Computed properties of Ba2Al4Si3As (P-4m2)

Ba2Al4Si3As was built from Ba2Al4Si3Ge (P-4m2) by replacing Ge by As.

Method
r2SCAN: meta-GGA DFT, gave the structure
PBEsol: plane-wave DFT, relaxed for itself
PET-MAD-S 1.6: machine-learned potential, relaxed for itself

Computing times, on virtual CPUs of a shared AMD EPYC server
Method | k-points | One run
r2SCAN | 7×7×3 | 41 s on 1 CPU
PBEsol | 7×7×3 | 23 s on 1 CPU
PET-MAD-S 1.6 | n/a | under 1 s on 1 CPU
One run is the wall time to compute the 10-atom cell from scratch, at fixed geometry with those k-points, plus any analysis of its bands, orbitals and charges, which differs between methods.

The resistivity is only the part that phonons cause in a perfect, ordered crystal, by the Boltzmann equation with harmonic phonons and no thermal expansion. In tests, half of 74 compounds measured 1.1 to 2 times r2SCAN's value, or 1.2 to 2.1 times PBEsol's, in part from their defects. A quarter measured more, carbides often several times as much, and a few about a third less than was computed. The mean over directions is the inverse of the mean conductivity, and is near a polycrystal's value. The density of states is a broadened average over interpolated bands, and can be 20% or more from the value at the Fermi level itself.

Structure
The crystal is tetragonal, P-4m2 (No. 115), with a = 4.778 Å, c = 9.806 Å. Its sites are Al 1a (0, 0, 0), 1b (1/2, 1/2, 0), 2g (1/2, 0, 0.390); Si 1d (0, 0, 1/2), 2g (1/2, 0, 0.121); As 1c (1/2, 1/2, 1/2); Ba 2g (0, 1/2, 0.257).

Properties
Property | r2SCAN | PBEsol | PET-MAD-S 1.6
Formation energy (eV/atom) | −0.344 | −0.349 | −0.351
Volume per atom (Å³) | 22.39 | 21.70 | 22.08
Resistivity from phonons at 300 K (mean over directions), in μΩ cm | n/a | 25.4 | n/a
Bulk modulus (GPa) | n/a | 63 | 60
Density of states at E_F (states/eV per atom) | 0.30 | 0.33 | n/a
Shear modulus (GPa) | n/a | 32 | 22

It has no band gap in r2SCAN.

Stability
At 0 K, PBEsol finds no imaginary vibration in a supercell of 180 atoms.